Relaxed structures: In2PAs

One point defect at a time was put into In2PAs: P-on-As antisite; P-on-In antisite (next to 3 As and 1 P). The perfect cell has 28 atoms. Its lattice was held, and the atoms relaxed.

A neutral P-on-As antisite in In2PAs (R3m), 28-atom cell, relaxed in PBE (VASP):
{"group": "R3", "cell": {"a": 11.36, "c": 21.053}, "sites": [["As", "9b", 0.0487, 0.2395, 0.3275], ["As", "9b", 0.1427, 0.7158, 0.6613], ["In", "3a", 0, 0, 0.2833], ["In", "3a", 0, 0, 0.7849], ["In", "9b", 0.0472, 0.238, 0.4546], ["In", "9b", 0.0488, 0.2379, 0.9496], ["In", "9b", 0.1423, 0.7139, 0.7886], ["In", "9b", 0.1475, 0.7128, 0.2842], ["P", "3a", 0, 0, 0.1605], ["P", "3a", 0, 0, 0.661], ["P", "9b", 0.0474, 0.237, 0.8265], ["P", "9b", 0.1435, 0.7138, 0.1612]]}

A neutral P-on-In antisite (next to 3 As and 1 P) in In2PAs (R3m), 28-atom cell, relaxed in PBE (VASP):
{"group": "R3", "cell": {"a": 11.36, "c": 21.053}, "sites": [["As", "3a", 0, 0, 0.3752], ["As", "9b", 0.0446, 0.2256, 0.0403], ["As", "9b", 0.1457, 0.7177, 0.376], ["In", "3a", 0, 0, 0.5024], ["In", "9b", 0.0477, 0.2363, 0.1687], ["In", "9b", 0.0518, 0.2406, 0.6637], ["In", "9b", 0.1418, 0.7157, 0.9977], ["In", "9b", 0.1442, 0.7146, 0.5035], ["P", "3a", 0, 0, 0.8798], ["P", "3a", 0, 0, 0.9964], ["P", "9b", 0.0469, 0.2382, 0.5408], ["P", "9b", 0.1428, 0.715, 0.8748]]}
